Relaxed structures from a DFT study of interstitial N in BaTiO3 (P4mm)

They can include metastable forms and reference structures, such as a clean host or a free molecule. Learned potentials proposed many of the starting structures, and made any amorphous part.

A periodic cell (Ba12NO36Ti12, charge -1), relaxed in r2SCAN:
61
Lattice="-3.972 -7.944 -4.1134 3.972 -7.944 4.1134 -7.944 3.972 4.1134" pbc="T T T"
Ti -5.976 -6.052 -2.096
O -1.963 -11.961 -1.97
O -5.967 -7.978 -1.986
O -1.984 -7.978 -1.969
O -7.903 -6.015 -1.985
O -3.966 -5.989 -1.959
O -1.998 -4.013 -1.965
O -5.04 -9.967 -0.47
Ba -0.032 -11.938 0.041
Ba -0.021 -7.988 0.02
Ba -7.939 -4.016 0.025
Ba -4.004 -4.009 0.012
Ba -0.014 -4.031 -0.009
Ba -0.028 -0.048 0.013
O -2.03 -9.963 0.127
Ba -3.936 -7.84 0.069
O -9.822 -6.007 0.069
O -6.001 -2.024 0.124
O -2.022 -2.031 0.067
O -1.961 -13.96 0.156
O -5.963 -5.998 0.156
O -1.962 -5.978 0.165
O 0.119 -2.041 1.769
Ti -9.998 -6.008 1.948
Ti -2.062 -9.98 1.978
Ti -6.031 -6.012 2.035
Ti -2.027 -5.985 2.041
Ti -2.035 -2.055 2.012
Ti -9.935 -2.036 2.016
Ti -5.958 -2.026 1.981
O -1.995 -11.932 2.142
Ti -6.026 -9.958 2.134
O -3.999 -9.96 2.135
O -0.016 -9.962 2.13
Ti 1.92 -9.982 2.059
O -1.991 -7.974 2.146
O -7.915 -5.984 2.149
O -2 -4.014 2.129
O -7.971 -2.033 2.136
O -4.021 -2.033 2.053
O -5.967 -0.069 2.144
O -5.951 -12.012 2.216
O -7.942 -9.969 2.189
O 1.986 -7.975 2.153
O -5.95 -7.924 2.229
O -3.939 -5.981 2.163
O 0.027 -6.001 2.152
O -5.966 -4 2.156
Ba -0.033 -7.997 4.129
Ba -4.027 -4.054 4.146
Ba -4.014 -0.023 4.126
Ba -3.981 -7.962 4.156
Ba 0.038 -4.155 4.176
O -5.967 -9.967 4.274
O -5.98 -5.989 4.29
O -1.983 -5.999 4.26
O -5.953 -2.033 4.268
N -2.247 -2.032 4.36
Ti -5.996 -2.037 6.113
Ti -2.028 -5.971 6.168
O -3.958 -6.012 6.261

A periodic cell (Ba12NO36Ti12, charge -1), relaxed in r2SCAN:
61
Lattice="-3.972 -7.944 -4.1134 3.972 -7.944 4.1134 -7.944 3.972 4.1134" pbc="T T T"
Ti -2.044 -9.839 -2.102
Ti -5.991 -5.945 -2.149
O -2.015 -11.919 -2.003
O -3.996 -9.922 -2.003
O -5.978 -7.893 -2.001
O -7.935 -5.913 -1.992
O -3.974 -5.917 -2.001
Ti -2.023 -5.921 -2.036
O -1.998 -3.889 -1.946
O -1.997 -8.053 -1.662
Ba -0.073 -11.885 -0.021
O -5.989 -9.875 0.033
Ba -4.026 -7.928 0.004
Ba -0.008 -7.917 0.01
Ba -7.819 -4.002 -0.039
Ba -4.003 -3.933 0.012
Ba -0.027 -3.91 0.006
O -2.018 -13.871 0.113
O -1.987 -9.968 0.128
O -9.944 -5.875 0.14
O -5.941 -5.942 0.124
O -2.008 -5.891 0.089
O -5.973 -1.936 0.129
O -2.051 -1.969 0.156
O -9.974 -2.931 0.507
Ti -6.009 -9.917 2.022
O -3.927 -9.909 2.031
Ti -2.049 -9.918 1.955
Ti -5.999 -5.974 1.987
Ti -2.017 -5.938 1.962
Ti -6.004 -1.973 1.997
O -1.962 -11.891 2.123
O -5.967 -11.846 2.098
O 0.006 -9.891 2.11
O -5.96 -7.888 2.08
O -1.988 -7.898 2.097
O 1.941 -7.913 2.095
O -7.918 -5.944 2.108
O -3.965 -5.918 2.119
O -0.044 -5.919 2.106
O -5.968 -3.908 2.124
O -2.018 -3.942 2.128
Ti -2.049 -1.978 2.055
O -7.972 -1.931 2.107
O -4.009 -1.936 2.128
O -5.972 0.071 2.141
N -5.963 -9.633 4.003
Ba 3.78 -7.985 4.078
Ba -3.939 -7.878 4.109
Ba -0.047 -7.911 4.112
Ba -3.989 -3.939 4.102
Ba -0.045 -3.944 4.102
Ba -4.007 0.042 4.097
O -5.971 -5.94 4.213
O -6.017 -1.945 4.195
O -1.984 -5.906 4.252
Ti -6.033 -5.961 6.083
Ti -2.032 -5.924 6.11
O -4.043 -1.964 6.138
Ti -5.986 -1.931 6.061
O -3.965 -5.905 6.226

A periodic cell (Ba12NO36Ti12, charge +1, atomic moments summing to 1.6 μB), relaxed in r2SCAN:
61
Lattice="-3.972 -7.944 -4.1134 3.972 -7.944 4.1134 -7.944 3.972 4.1134" pbc="T T T"
Ti -2.053 -9.823 -2.121
Ti -5.996 -5.972 -2.14
O -1.983 -11.924 -2.003
O -3.958 -9.918 -2.022
O -5.96 -7.906 -2.016
O -7.928 -5.919 -2.017
O -1.985 -4.009 -1.965
O -3.945 -5.933 -1.95
O -1.981 -8.011 -1.782
Ti -2.046 -5.875 -1.7
Ba -0.108 -11.835 0.002
Ba -4.019 -7.932 0.009
Ba -0.007 -7.944 0.047
Ba -7.865 -4.026 -0.025
Ba -4.047 -3.922 0.041
Ba 0.001 -3.911 0.042
O -1.975 -13.878 0.118
O -9.938 -5.865 0.09
O -5.958 -5.918 0.111
O -1.998 -5.923 0.13
O -2.016 -1.991 0.098
O -6.006 -1.943 0.136
O -2.014 -9.933 0.152
O -9.949 -2.598 0.464
Ti -6.037 -9.951 1.778
O -7.929 -9.919 2.049
Ti -2.082 -9.932 1.99
Ti 1.892 -9.882 1.984
O -5.965 -7.884 1.979
Ti -6.033 -6.015 1.972
Ti -6.051 -2.011 1.999
Ti -2.07 -2.001 1.975
O -1.984 -11.875 2.128
O -5.955 -11.838 2.06
O -3.991 -9.898 2.081
O 0.005 -9.923 2.122
O 1.972 -7.967 2.108
O -1.99 -7.895 2.136
O -7.93 -5.941 2.109
O -3.949 -5.923 2.13
O 0.011 -5.94 2.12
O -5.973 -3.906 2.126
O -1.996 -3.948 2.111
O -3.975 -1.948 2.103
O -5.967 0.089 2.118
Ti -2.053 -5.954 2.165
O -7.964 -1.951 2.158
N -5.983 -9.517 3.865
Ba 3.83 -7.986 4.083
Ba -3.939 -7.866 4.144
Ba -0.036 -7.933 4.12
Ba -4.056 -3.964 4.096
Ba -0.007 -3.968 4.089
O -2.005 -1.963 4.08
Ba -4.03 0.043 4.078
O -5.979 -5.981 4.236
O -1.994 -5.912 4.176
O -5.984 -1.954 4.223
Ti -6.021 -1.908 6.08
O -3.942 -5.927 6.214
Ti -2.044 -5.945 6.152

A periodic cell (Ba12NO36Ti12, charge +3), relaxed in r2SCAN:
61
Lattice="-3.972 -7.944 -4.1134 3.972 -7.944 4.1134 -7.944 3.972 4.1134" pbc="T T T"
Ti -6.096 -5.943 -2.172
Ti -2.304 -6.264 -2.085
O -4.003 -9.937 -1.953
O -7.963 -5.96 -2.003
O -4.064 -6.003 -1.968
O -1.96 -11.943 -1.946
O -1.992 -8.025 -1.931
Ba -4.043 -8.013 0.036
Ba 0.009 -7.972 0.03
O -1.989 -5.964 0.019
Ba -7.961 -3.984 -0.045
Ba -4.012 -3.981 0.009
O -2.011 -13.931 0.105
O -5.993 -9.962 0.113
O -1.967 -9.979 0.106
O -6.001 -5.957 0.123
O -1.971 -2.042 0.093
O -9.91 -5.963 0.196
O -5.996 -1.979 0.156
Ba 0.114 -3.864 0.315
Ti -5.991 -10.019 1.944
Ti -2.003 -9.969 1.933
Ti -5.965 -5.987 1.945
Ti -1.957 -5.917 1.9
O -1.945 -7.991 2.048
Ti -9.837 -6.02 2.033
O -3.985 -5.936 2.042
Ti -5.779 -1.995 1.988
Ti -1.928 -1.936 1.962
O -1.99 -11.951 2.111
O -5.973 -11.906 2.116
O -3.962 -9.963 2.08
O 0.073 -10.038 2.116
O -5.981 -7.932 2.1
O 1.968 -7.947 2.101
O -0.011 -5.972 2.086
O -1.989 -4.028 2.092
O -6.049 -3.912 2.132
O -3.967 -2.031 2.096
O -8.166 -1.753 2.121
N -8.432 -0.501 2.076
O -9.69 -0.227 2.121
O -5.923 -0.007 2.146
O -2.021 -0.048 2.097
O -7.951 -5.967 2.154
Ba -3.905 -7.896 3.778
Ba -7.93 -7.978 4.092
Ba -0.031 -7.948 4.069
Ba -3.963 -4.008 4.067
Ba -0.042 -4.003 4.118
Ba -3.957 -0.006 4.103
O -2.007 -5.99 4.226
O -5.987 -1.974 4.227
O -6.007 -9.993 4.325
O -5.927 -6.007 4.277
Ti -2.064 -6.045 6.062
Ti -5.962 -5.805 6.1
Ti -5.929 -1.967 6.084
O -3.995 -2.013 6.222
O -3.97 -5.939 6.255
Ba -4.002 -4.021 8.17

A periodic cell (Ba26NO78Ti26, charge -1), relaxed in r2SCAN:
131
Lattice="11.9159 3.972 0 0 11.9159 -4.1134 3.972 0 12.3402" pbc="T T T"
Ti 1.975 9.943 -2.17
Ti 5.953 9.941 -2.168
Ti 9.923 9.958 -2.187
Ti 9.913 13.918 -2.174
O 11.918 9.977 -2.056
O 2 7.961 -2.02
O 5.955 7.961 -2.019
O 7.947 9.946 -2.026
O 3.973 9.956 -2.017
O 1.962 11.935 -2.027
O 5.97 11.925 -2.018
O 9.927 11.928 -2.021
O 7.97 13.924 -2.019
O 11.925 13.895 -2.01
Ba 11.917 8.041 -0.128
O 2.126 1.992 -0.025
Ba 3.976 3.985 -0.05
Ba 7.944 3.975 -0.049
O 9.799 5.963 -0.041
Ba 3.975 7.944 -0.04
Ba 7.949 7.952 -0.047
Ba 3.961 11.929 -0.041
Ba 7.94 11.93 -0.04
Ba 11.919 11.925 -0.038
O 5.97 1.991 0.087
O 1.985 5.975 0.097
O 5.952 5.964 0.081
O 2 9.925 0.117
O 5.957 9.939 0.098
O 9.933 9.954 0.097
O 9.927 13.899 0.122
N 11.93 5.965 1.417
Ti 1.919 1.987 1.887
Ti 5.915 1.993 1.934
Ti 2.002 5.94 1.94
Ti 6.001 5.956 1.926
Ti 9.999 5.961 1.893
Ti 5.96 9.931 1.944
Ti 9.94 9.926 1.94
O 7.925 5.963 2.049
Ti 2 9.907 1.974
Ti 9.911 13.891 1.978
O 4.005 1.993 2.056
O 1.959 3.968 2.085
O 5.963 3.977 2.087
O 9.964 3.991 2.076
O 3.96 5.945 2.087
O 1.998 7.946 2.101
O 5.955 7.946 2.086
O 9.96 7.941 2.076
O 3.983 9.932 2.104
O 7.955 9.919 2.088
O 11.916 9.949 2.1
O 5.967 11.913 2.098
O 9.924 11.916 2.106
O 11.923 13.886 2.119
O 11.878 5.961 2.819
Ba 3.971 3.97 4.066
Ba 7.95 3.974 4.064
Ba 3.985 7.926 4.065
Ba 7.962 7.935 4.057
Ba 3.974 11.933 4.083
Ba 7.937 11.918 4.077
Ba 11.916 11.912 4.075
O 5.955 1.991 4.225
Ba 11.919 3.862 4.187
O 5.97 5.957 4.212
Ba 11.924 8.057 4.183
O 5.978 9.921 4.191
O 9.927 9.936 4.229
O 13.912 9.937 4.227
O 9.942 13.897 4.203
O 13.906 13.886 4.191
O 2.084 1.993 4.281
O 9.822 5.96 4.278
Ti 5.963 9.918 6.029
Ti 13.89 13.897 6.033
Ti 5.941 1.988 6.076
Ti 5.982 5.954 6.057
Ti 9.927 5.957 6.076
Ti 13.904 5.957 6.086
Ti 9.922 9.942 6.078
Ti 13.928 9.943 6.081
Ti 9.917 13.906 6.052
O 4.002 1.989 6.25
O 7.951 1.988 6.219
O 5.961 3.977 6.209
O 9.93 3.968 6.235
O 13.909 3.967 6.234
O 3.975 5.966 6.215
O 7.92 5.962 6.247
O 11.917 5.964 6.205
O 5.969 7.949 6.196
O 9.931 7.961 6.232
O 13.909 7.961 6.235
O 3.984 9.902 6.16
O 7.947 9.933 6.208
O 11.916 9.953 6.234
O 5.966 11.902 6.184
O 9.93 11.925 6.214
O 13.907 11.922 6.207
O 11.932 13.9 6.191
Ba 3.973 11.832 8.099
Ba 3.976 3.968 8.199
Ba 7.938 3.97 8.195
Ba 11.924 3.984 8.199
Ba 3.98 7.949 8.181
Ba 11.927 7.946 8.2
Ba 7.946 7.958 8.187
Ba 7.939 11.921 8.181
Ba 11.91 11.937 8.185
O 5.969 1.992 8.341
O 5.961 5.979 8.315
O 9.915 5.969 8.326
O 13.906 5.966 8.349
O 5.96 9.927 8.328
O 9.927 9.945 8.328
O 13.898 9.96 8.309
O 13.909 13.898 8.32
Ti 5.958 1.988 10.223
Ti 5.972 5.977 10.151
Ti 9.939 5.967 10.168
Ti 13.902 5.966 10.234
O 3.981 1.994 10.335
O 7.979 1.992 10.282
O 5.965 3.999 10.3
O 9.933 3.977 10.315
O 13.904 3.955 10.297
O 7.939 5.974 10.313
O 11.888 5.968 10.279
O 13.902 7.977 10.299

A periodic cell (Ba26NO78Ti26, charge +1, atomic moments summing to 1.6 μB), relaxed in r2SCAN:
131
Lattice="11.9159 3.972 0 0 11.9159 -4.1134 3.972 0 12.3402" pbc="T T T"
Ti 9.894 9.956 -2.155
Ti 1.958 9.921 -2.132
Ti 5.946 9.92 -2.113
Ti 9.893 13.907 -2.134
O 5.941 7.941 -1.981
O 1.97 7.953 -1.994
O 3.949 9.938 -1.985
O 7.932 9.933 -1.991
O 11.903 9.936 -1.999
O 5.932 11.916 -1.987
O 9.915 11.921 -1.997
O 1.963 11.984 -1.957
O 7.924 13.906 -1.997
O 11.909 13.916 -1.991
Ba 4.01 4.014 -0.008
Ba 7.918 3.969 -0.016
Ba 3.947 7.938 -0.003
Ba 7.923 7.941 -0.014
Ba 11.779 8.049 -0.022
Ba 3.981 11.883 0.037
Ba 7.919 11.92 -0.019
Ba 11.898 11.917 -0.008
O 5.909 1.987 0.138
O 1.967 5.917 0.134
O 5.949 5.955 0.12
O 9.944 5.96 0.118
O 1.964 9.941 0.122
O 5.947 9.918 0.116
O 9.891 9.954 0.124
O 9.909 13.9 0.118
N 1.827 2.427 0.396
Ti 5.919 1.999 1.988
Ti 1.954 5.913 1.992
Ti 5.933 5.972 1.972
Ti 9.912 5.963 1.98
Ti 1.956 9.899 1.969
Ti 5.941 9.924 1.973
Ti 9.896 9.945 1.975
Ti 9.899 13.902 1.968
O 3.916 2.003 2.149
O 5.939 3.974 2.12
O 9.92 3.976 2.119
O 3.97 5.969 2.116
O 7.944 5.957 2.111
O 5.953 7.939 2.1
O 1.966 7.962 2.118
O 9.911 7.95 2.112
O 3.956 9.927 2.108
O 7.928 9.93 2.115
O 11.885 9.947 2.116
O 5.94 11.914 2.095
O 9.906 11.923 2.116
O 11.894 13.903 2.112
O 11.9 5.97 2.208
O 1.967 4.04 2.3
Ti 1.955 1.961 2.426
Ba 7.922 3.979 4.094
Ba 3.951 7.944 4.093
Ba 7.928 7.941 4.093
Ba 11.864 7.981 4.15
Ba 3.943 11.881 4.074
Ba 7.933 11.904 4.065
Ba 11.893 11.923 4.092
O 5.927 1.991 4.211
Ba 11.86 3.944 4.154
Ba 3.98 4.015 4.153
O 5.949 5.973 4.229
O 9.909 5.962 4.249
O 5.943 9.87 4.185
O 9.908 9.936 4.232
O 9.921 13.904 4.215
O 13.878 13.904 4.235
O 1.962 1.991 4.267
O 13.878 9.971 4.262
Ti 5.933 9.966 6.033
O 5.944 11.858 6.022
Ti 5.937 2 6.064
Ti 5.936 5.992 6.074
Ti 9.895 5.965 6.086
Ti 9.904 9.93 6.074
Ti 13.868 9.954 6.091
Ti 9.881 13.902 6.056
Ti 13.87 13.894 6.074
O 3.935 1.991 6.224
O 7.926 1.99 6.206
O 5.944 3.982 6.215
O 9.911 3.977 6.233
O 13.876 3.989 6.244
O 3.952 5.971 6.236
O 7.934 5.966 6.236
O 11.908 5.963 6.248
O 5.947 7.928 6.238
O 9.915 7.949 6.236
O 13.878 7.942 6.247
O 3.951 9.926 6.222
O 7.937 9.921 6.223
O 11.895 9.941 6.237
O 9.915 11.919 6.228
O 13.877 11.93 6.246
O 11.901 13.913 6.229
Ti 13.873 5.955 6.255
O 5.933 2 8.19
Ba 3.939 4.019 8.19
Ba 7.94 3.998 8.178
Ba 11.88 3.958 8.219
Ba 3.959 7.961 8.202
Ba 7.922 7.954 8.207
Ba 11.88 7.962 8.221
Ba 8.041 11.817 8.238
Ba 11.887 11.935 8.21
Ba 15.814 15.845 8.22
O 13.884 5.961 8.309
O 5.944 5.962 8.369
O 9.911 5.968 8.358
O 9.927 9.912 8.373
O 5.943 9.973 8.369
O 13.876 9.95 8.35
O 13.882 13.909 8.359
Ti 5.915 2.019 9.987
O 7.935 1.991 10.245
Ti 5.934 5.968 10.201
Ti 9.903 5.96 10.197
Ti 13.872 5.956 10.204
O 3.987 1.985 10.284
O 5.946 3.927 10.306
O 9.913 3.983 10.342
O 13.891 3.995 10.337
O 11.922 5.962 10.333
O 13.887 7.941 10.327
O 7.922 5.957 10.351
O 6.076 1.475 11.987

A periodic cell (Ba26NO78Ti26, charge +3), relaxed in r2SCAN:
131
Lattice="11.9159 3.972 0 0 11.9159 -4.1134 3.972 0 12.3402" pbc="T T T"
Ti 5.923 9.933 -2.156
Ti 9.856 9.96 -2.208
Ti 1.982 9.914 -2.134
O 11.903 9.977 -2.054
Ti 9.941 13.873 -2.136
O 5.943 7.943 -2.007
O 1.992 7.954 -1.999
O 3.969 9.942 -1.987
O 7.939 9.935 -2.026
O 5.969 11.914 -1.99
O 9.908 11.925 -2.006
O 7.956 13.922 -1.982
O 11.909 13.908 -2.002
O 2.022 11.968 -1.93
Ba 11.778 8.225 -0.156
Ba 7.909 3.951 -0.065
Ba 7.896 7.953 -0.056
Ba 3.957 3.986 -0.012
Ba 3.949 7.935 -0.022
Ba 7.929 11.898 -0.008
Ba 11.903 11.928 -0.023
O 5.951 1.982 0.137
O 1.978 5.939 0.142
O 5.929 5.941 0.116
O 9.87 5.952 0.062
O 1.975 9.92 0.135
O 5.959 9.908 0.137
O 9.876 9.956 0.128
Ba 4.031 11.834 0.086
O 9.921 13.895 0.108
O 1.793 1.976 0.377
N 0.538 1.978 0.62
Ti 9.73 5.947 1.921
O 12.149 5.947 1.862
Ti 6.061 1.98 1.973
Ti 5.854 5.938 1.955
Ti 1.924 5.965 1.985
Ti 1.956 9.912 1.982
Ti 5.934 9.89 1.982
Ti 9.871 9.929 1.981
Ti 9.902 13.893 1.954
O 5.968 3.971 2.123
O 9.984 4.013 2.091
O 3.972 5.935 2.122
O 7.934 5.951 2.088
O 1.976 7.911 2.118
O 5.956 7.925 2.118
O 9.983 7.891 2.09
O 3.967 9.906 2.122
O 7.954 9.89 2.127
O 11.921 9.901 2.11
O 5.961 11.897 2.122
O 9.918 11.899 2.116
O 7.94 13.893 2.108
O 11.901 13.89 2.104
O 4.061 1.978 2.179
O 2.025 3.892 2.183
Ti 2.302 1.979 2.47
Ba 11.912 3.928 4.146
Ba 7.946 3.969 4.108
Ba 3.96 7.929 4.099
Ba 7.937 7.927 4.097
Ba 11.909 7.971 4.142
Ba 3.955 11.873 4.098
Ba 7.934 11.896 4.088
Ba 11.871 11.899 4.084
O 5.962 1.98 4.244
Ba 4.032 4.029 4.2
O 5.967 5.96 4.236
O 9.989 5.951 4.176
O 5.967 9.918 4.224
O 9.915 9.912 4.221
O 13.895 9.913 4.229
O 9.88 13.895 4.245
O 13.866 13.87 4.187
O 2.004 1.975 4.254
Ti 9.93 5.954 6.043
Ti 13.819 13.85 6.014
Ti 5.957 1.968 6.075
Ti 5.961 5.953 6.079
Ti 5.955 9.894 6.053
Ti 9.902 9.924 6.069
Ti 13.873 9.925 6.073
Ti 9.862 13.893 6.076
O 3.957 1.977 6.242
O 5.963 3.974 6.231
O 9.927 3.964 6.207
O 13.894 3.965 6.242
O 3.976 5.96 6.225
O 7.966 5.952 6.197
O 11.924 5.951 6.22
O 5.974 7.946 6.23
O 9.925 7.935 6.208
O 13.899 7.932 6.239
O 3.962 9.875 6.17
O 7.934 9.929 6.223
O 11.901 9.917 6.207
O 9.898 11.912 6.226
O 13.876 11.904 6.201
O 11.896 13.885 6.2
Ti 13.899 5.946 6.302
O 5.929 11.935 6.252
Ba 15.753 15.592 8.065
Ba 3.959 3.995 8.207
Ba 7.946 3.98 8.188
Ba 11.871 3.957 8.216
Ba 3.966 7.919 8.189
Ba 7.943 7.938 8.195
Ba 11.877 7.944 8.208
Ba 7.939 11.889 8.216
Ba 11.882 11.91 8.172
O 5.952 1.979 8.293
O 5.971 5.954 8.339
O 9.915 5.952 8.343
O 13.886 5.95 8.284
O 9.898 9.934 8.343
O 13.87 9.949 8.307
O 5.956 9.936 8.371
O 13.85 13.857 8.358
Ti 5.903 1.975 10.08
Ti 5.961 5.963 10.168
Ti 9.902 5.955 10.175
Ti 13.876 5.951 10.236
O 3.954 1.981 10.301
O 9.901 3.962 10.345
O 13.874 3.952 10.293
O 7.928 5.949 10.339
O 11.916 5.952 10.315
O 13.875 7.946 10.29
O 7.884 1.982 10.398
O 5.928 3.952 10.363

A periodic cell (Ba26NO78Ti26, atomic moments summing to 0.7 μB), relaxed in r2SCAN:
131
Lattice="11.9159 3.972 0 0 11.9159 -4.1134 3.972 0 12.3402" pbc="T T T"
Ti 1.986 9.943 -2.17
Ti 9.941 9.939 -2.179
Ti 5.963 9.951 -2.179
Ti 9.941 13.879 -2.143
O 0.023 5.962 -2.023
O 1.993 7.947 -2.024
O 3.969 9.943 -2.021
O 7.975 9.94 -2.023
O 1.978 11.918 -2
O 5.972 11.893 -2.003
O 9.963 11.908 -2.002
O 7.993 13.877 -2.009
O 11.934 13.904 -2.001
Ba 3.826 3.89 -0.06
Ba 8.099 3.895 -0.056
N 5.97 6.29 -0.068
Ba 11.916 7.945 -0.032
Ba 3.927 8.008 -0.039
Ba 8.008 8.009 -0.035
Ba 3.983 11.918 -0.031
Ba 7.952 11.916 -0.027
Ba 11.932 11.919 -0.029
O 1.959 1.966 0.121
O 5.969 2.042 0.122
O 1.997 5.967 0.109
O 9.942 5.97 0.115
O 1.987 9.946 0.114
O 5.969 9.918 0.125
O 9.961 9.945 0.115
O 9.951 13.898 0.112
O 5.964 5.089 0.463
Ti 1.978 1.972 1.973
Ti 5.957 2.039 1.984
Ti 1.985 5.963 1.952
Ti 9.934 5.958 1.961
Ti 1.988 9.944 1.957
Ti 5.965 9.927 1.975
Ti 9.942 9.944 1.962
Ti 9.939 13.902 1.957
O 3.958 1.966 2.104
O 1.997 3.982 2.104
O 9.945 3.978 2.102
O 4.013 5.977 2.103
O 7.935 5.977 2.102
O 11.919 5.966 2.118
O 2.002 7.949 2.103
O 9.943 7.955 2.107
O 3.973 9.948 2.106
O 7.973 9.95 2.107
O 11.939 9.938 2.11
O 5.968 11.915 2.136
O 9.955 11.926 2.113
O 11.929 13.908 2.111
Ti 5.964 6.018 2.151
O 5.973 8.012 2.214
O 5.973 3.836 2.396
Ba 3.961 3.958 4.109
Ba 7.976 3.958 4.112
Ba 11.918 3.976 4.087
Ba 3.966 7.967 4.098
Ba 7.977 7.975 4.105
Ba 11.922 7.95 4.083
Ba 3.972 11.92 4.079
Ba 7.962 11.928 4.09
Ba 11.925 11.929 4.088
O 1.99 1.988 4.223
O 5.968 5.987 4.191
O 9.934 5.967 4.216
O 13.917 9.937 4.218
O 5.97 9.961 4.243
O 9.951 9.952 4.227
O 9.942 13.915 4.231
O 13.913 13.907 4.213
O 5.968 1.912 4.261
Ti 5.961 1.963 6.076
Ti 5.965 5.961 6.082
Ti 9.94 5.97 6.072
Ti 13.902 5.959 6.07
Ti 5.97 9.943 6.072
Ti 13.905 9.935 6.06
Ti 9.944 9.951 6.079
Ti 9.934 13.931 6.075
Ti 13.921 13.898 6.052
O 3.975 1.992 6.221
O 7.963 1.99 6.224
O 5.967 3.987 6.2
O 9.946 3.977 6.213
O 13.904 3.982 6.222
O 3.993 5.968 6.206
O 7.942 5.97 6.199
O 11.927 5.968 6.205
O 5.969 7.95 6.212
O 9.944 7.965 6.204
O 13.911 7.954 6.216
O 3.986 9.936 6.21
O 7.96 9.949 6.218
O 11.936 9.947 6.214
O 5.964 11.929 6.22
O 9.944 11.942 6.222
O 13.918 11.924 6.21
O 11.937 13.913 6.212
Ba 3.979 3.977 8.186
Ba 7.945 3.972 8.18
Ba 11.922 3.976 8.187
O 9.936 5.984 8.243
Ba 3.983 7.953 8.189
Ba 7.948 7.968 8.179
Ba 11.926 7.967 8.178
Ba 7.962 11.937 8.202
Ba 11.917 11.935 8.2
O 5.959 1.988 8.325
O 5.966 5.966 8.31
O 13.909 5.969 8.324
O 5.962 9.947 8.33
O 13.922 9.942 8.322
O 9.942 9.962 8.306
O 13.945 13.879 8.343
Ti 9.921 5.982 10.102
Ti 5.939 1.975 10.161
Ti 5.959 5.968 10.159
Ti 13.891 5.969 10.164
O 9.941 7.984 10.24
O 3.981 1.991 10.318
O 7.947 1.997 10.323
O 5.95 3.979 10.307
O 9.941 4.012 10.285
O 13.931 3.974 10.313
O 7.955 5.965 10.296
O 11.937 5.968 10.299
O 13.925 7.951 10.32
Ba 3.983 0.006 12.308

A periodic cell (Ba26NO78Ti26, charge +2, atomic moments summing to 0.8 μB), relaxed in r2SCAN:
131
Lattice="11.9159 3.972 0 0 11.9159 -4.1134 3.972 0 12.3402" pbc="T T T"
Ti 2.02 9.855 -2.157
Ti 9.935 9.951 -2.154
Ti 5.971 9.963 -2.146
Ti 10.008 13.912 -2.149
O 1.99 7.954 -1.994
O 5.974 7.97 -2.013
O 3.974 9.938 -1.996
O 11.931 9.948 -2.01
O 7.939 9.976 -1.994
O 1.985 11.874 -1.979
O 9.943 11.929 -1.992
O 5.885 11.984 -1.982
O 7.953 13.898 -1.997
O 11.922 13.911 -2
Ba 4.045 4.037 -0.324
Ba 7.948 3.989 -0.054
Ba 4.001 7.957 -0.033
Ba 7.941 7.958 -0.029
Ba 11.914 7.957 -0.046
Ba 3.991 11.932 0.02
Ba 7.963 11.913 -0.005
Ba 11.919 11.916 -0.021
O 1.938 1.938 0.133
O 2.026 5.94 0.147
O 5.959 5.964 0.126
O 9.923 5.961 0.113
O 1.994 9.936 0.121
O 5.965 9.946 0.116
O 9.956 9.93 0.123
O 9.937 13.899 0.122
O 5.945 2.022 0.163
Ti 1.74 1.748 1.946
Ti 6.126 2.028 1.995
Ti 5.907 5.94 1.965
Ti 9.831 5.965 1.951
Ti 2.012 6.118 1.979
Ti 5.963 9.914 1.961
Ti 9.929 9.917 1.962
Ti 1.992 10.005 1.957
Ti 9.946 13.89 1.967
N 3.511 3.505 2.057
O 9.926 3.971 2.115
O 3.99 6.021 2.149
O 7.951 5.976 2.116
O 11.869 5.953 2.127
O 1.988 7.948 2.108
O 9.943 7.944 2.115
O 5.977 7.966 2.114
O 3.978 9.935 2.104
O 7.973 9.937 2.103
O 11.996 9.854 2.121
O 5.971 11.925 2.114
O 9.976 11.9 2.11
O 7.961 13.887 2.112
O 11.93 13.906 2.107
O 13.907 15.88 2.12
O 3.778 2.162 2.18
O 2.162 3.779 2.178
O 6.026 3.99 2.153
Ba 7.969 3.995 4.127
Ba 11.878 3.952 4.142
Ba 4.006 7.974 4.117
Ba 7.951 7.958 4.089
Ba 11.919 7.962 4.128
Ba 3.977 11.92 4.082
Ba 7.959 11.909 4.083
Ba 11.921 11.923 4.09
O 1.953 1.958 4.244
O 5.963 2.008 4.237
O 9.934 5.972 4.244
O 5.973 9.94 4.232
O 9.948 9.94 4.228
O 13.925 9.934 4.234
O 9.946 13.891 4.204
O 13.905 13.902 4.221
O 5.987 5.989 4.283
Ba 4.073 4.074 4.422
Ti 9.946 13.895 6.033
Ti 5.991 1.966 6.096
Ti 6.028 6.011 6.127
Ti 9.962 5.976 6.082
Ti 13.903 5.992 6.077
Ti 5.973 9.936 6.069
Ti 9.944 9.942 6.067
Ti 13.908 9.988 6.089
Ti 13.895 13.922 6.052
O 3.979 1.987 6.233
O 9.939 3.974 6.225
O 7.96 5.984 6.249
O 11.921 5.964 6.234
O 13.904 7.943 6.231
O 5.982 7.97 6.246
O 9.948 7.964 6.221
O 3.977 9.938 6.215
O 11.924 9.95 6.226
O 7.957 9.957 6.226
O 5.961 11.927 6.22
O 9.947 11.933 6.22
O 13.9 11.927 6.221
O 11.925 13.906 6.218
O 6 3.984 6.27
O 3.968 5.997 6.268
Ba 15.84 15.849 8.135
Ba 3.976 3.981 8.217
Ba 7.967 3.973 8.176
Ba 11.923 3.985 8.201
Ba 3.975 7.954 8.191
Ba 7.978 7.97 8.197
Ba 11.935 7.98 8.198
Ba 7.97 11.931 8.178
Ba 11.929 11.933 8.198
O 5.964 1.978 8.334
O 5.967 5.985 8.328
O 9.957 5.991 8.315
O 13.903 5.969 8.344
O 13.901 9.951 8.349
O 5.968 9.939 8.353
O 9.938 9.967 8.36
O 13.904 13.906 8.353
Ti 9.968 6.008 10.139
Ti 5.944 1.957 10.164
Ti 5.957 5.951 10.155
Ti 13.901 5.978 10.174
O 3.979 1.994 10.323
O 7.958 1.984 10.308
O 5.958 3.991 10.305
O 9.974 3.985 10.274
O 13.899 3.98 10.325
O 7.957 6.008 10.279
O 11.922 5.986 10.328
O 13.908 7.964 10.337
